Relaxed structures: MgScZrIr

The amount of Ti in MgScZrIr was varied, by putting it in place of one Sc atom in cells of 32 and 16 atoms. In each cell the atoms and the lattice relaxed.

MgScZrIr (F-43m), relaxed in N12 (VASP):
{"group": "F-43m", "cell": {"a": 6.648}, "sites": [["Ir", "4d", 0.25, 0.25, 0.75], ["Mg", "4c", 0.25, 0.25, 0.25], ["Sc", "4a", 0, 0, 0], ["Zr", "4b", 0, 0, 0.5]]}

MgScZrIr (F-43m), relaxed in r2SCAN+SOC (our DFT code):
{"group": "F-43m", "cell": {"a": 6.7}, "sites": [["Ir", "4d", 0.25, 0.25, 0.75], ["Mg", "4c", 0.25, 0.25, 0.25], ["Sc", "4a", 0, 0, 0], ["Zr", "4b", 0, 0, 0.5]]}

MgScZrIr (F-43m), relaxed in HSE06 (our DFT code):
{"group": "F-43m", "cell": {"a": 6.676}, "sites": [["Ir", "4d", 0.25, 0.25, 0.75], ["Mg", "4c", 0.25, 0.25, 0.25], ["Sc", "4a", 0, 0, 0], ["Zr", "4b", 0, 0, 0.5]]}

Ti substituting for Sc in MgScZrIr (F-43m), 12.5% Ti, relaxed in r2SCAN (our DFT code):
{"group": "F-43m", "cell": {"a": 13.363}, "sites": [["Ir", "16e", 0.1205, 0.1205, 0.8795], ["Ir", "16e", 0.1247, 0.1247, 0.3753], ["Mg", "16e", 0.1228, 0.1228, 0.1228], ["Mg", "16e", 0.1246, 0.1246, 0.6246], ["Sc", "4b", 0, 0, 0.5], ["Sc", "24g", 0.0007, 0.25, 0.25], ["Ti", "4a", 0, 0, 0], ["Zr", "4c", 0.25, 0.25, 0.25], ["Zr", "4d", 0.25, 0.25, 0.75], ["Zr", "24f", 0, 0, 0.2496]]}

Ti substituting for Sc in MgScZrIr (F-43m), 12.5% Ti, relaxed in PBEsol (our DFT code):
{"group": "F-43m", "cell": {"a": 13.249}, "sites": [["Ir", "16e", 0.1203, 0.1203, 0.8797], ["Ir", "16e", 0.1248, 0.1248, 0.3752], ["Mg", "16e", 0.1231, 0.1231, 0.1231], ["Mg", "16e", 0.1245, 0.1245, 0.6245], ["Sc", "4b", 0, 0, 0.5], ["Sc", "24g", 0.0002, 0.25, 0.25], ["Ti", "4a", 0, 0, 0], ["Zr", "4c", 0.25, 0.25, 0.25], ["Zr", "4d", 0.25, 0.25, 0.75], ["Zr", "24f", 0, 0, 0.2494]]}

Ti substituting for Sc in MgScZrIr (F-43m), 12.5% Ti, relaxed in N12 (VASP):
{"group": "F-43m", "cell": {"a": 13.261}, "sites": [["Ir", "16e", 0.1205, 0.1205, 0.8795], ["Ir", "16e", 0.1247, 0.1247, 0.3753], ["Mg", "16e", 0.123, 0.123, 0.123], ["Mg", "16e", 0.1244, 0.1244, 0.6244], ["Sc", "4b", 0, 0, 0.5], ["Sc", "24g", 0.0004, 0.25, 0.25], ["Ti", "4a", 0, 0, 0], ["Zr", "4c", 0.25, 0.25, 0.25], ["Zr", "4d", 0.25, 0.25, 0.75], ["Zr", "24f", 0, 0, 0.2496]]}

Ti substituting for Sc in MgScZrIr (F-43m), 12.5% Ti, relaxed in r2SCAN+SOC (our DFT code):
{"group": "F-43m", "cell": {"a": 13.364}, "sites": [["Ir", "16e", 0.1206, 0.1206, 0.8794], ["Ir", "16e", 0.1248, 0.1248, 0.3752], ["Mg", "16e", 0.1228, 0.1228, 0.1228], ["Mg", "16e", 0.1246, 0.1246, 0.6246], ["Sc", "4b", 0, 0, 0.5], ["Sc", "24g", 0.0007, 0.25, 0.25], ["Ti", "4a", 0, 0, 0], ["Zr", "4c", 0.25, 0.25, 0.25], ["Zr", "4d", 0.25, 0.25, 0.75], ["Zr", "24f", 0, 0, 0.2496]]}

Ti substituting for Sc in MgScZrIr (F-43m), 25% Ti, relaxed in r2SCAN (our DFT code):
{"group": "P-43m", "cell": {"a": 6.664}, "sites": [["Ir", "4e", 0.2416, 0.2416, 0.2416], ["Mg", "4e", 0.245, 0.245, 0.755], ["Sc", "3c", 0, 0.5, 0.5], ["Ti", "1a", 0, 0, 0], ["Zr", "1b", 0.5, 0.5, 0.5], ["Zr", "3d", 0, 0, 0.5]]}

Ti substituting for Sc in MgScZrIr (F-43m), 25% Ti, relaxed in PBEsol (our DFT code):
{"group": "P-43m", "cell": {"a": 6.611}, "sites": [["Ir", "4e", 0.2413, 0.2413, 0.2413], ["Mg", "4e", 0.2453, 0.2453, 0.7547], ["Sc", "3c", 0, 0.5, 0.5], ["Ti", "1a", 0, 0, 0], ["Zr", "1b", 0.5, 0.5, 0.5], ["Zr", "3d", 0, 0, 0.5]]}

Ti substituting for Sc in MgScZrIr (F-43m), 25% Ti, relaxed in N12 (VASP):
{"group": "P-43m", "cell": {"a": 6.616}, "sites": [["Ir", "4e", 0.2406, 0.2406, 0.2406], ["Mg", "4e", 0.2451, 0.2451, 0.7549], ["Sc", "3c", 0, 0.5, 0.5], ["Ti", "1a", 0, 0, 0], ["Zr", "1b", 0.5, 0.5, 0.5], ["Zr", "3d", 0, 0, 0.5]]}

Ti substituting for Sc in MgScZrIr (F-43m), 25% Ti, relaxed in r2SCAN+SOC (our DFT code):
{"group": "P-43m", "cell": {"a": 6.663}, "sites": [["Ir", "4e", 0.2417, 0.2417, 0.2417], ["Mg", "4e", 0.2449, 0.2449, 0.7551], ["Sc", "3c", 0, 0.5, 0.5], ["Ti", "1a", 0, 0, 0], ["Zr", "1b", 0.5, 0.5, 0.5], ["Zr", "3d", 0, 0, 0.5]]}
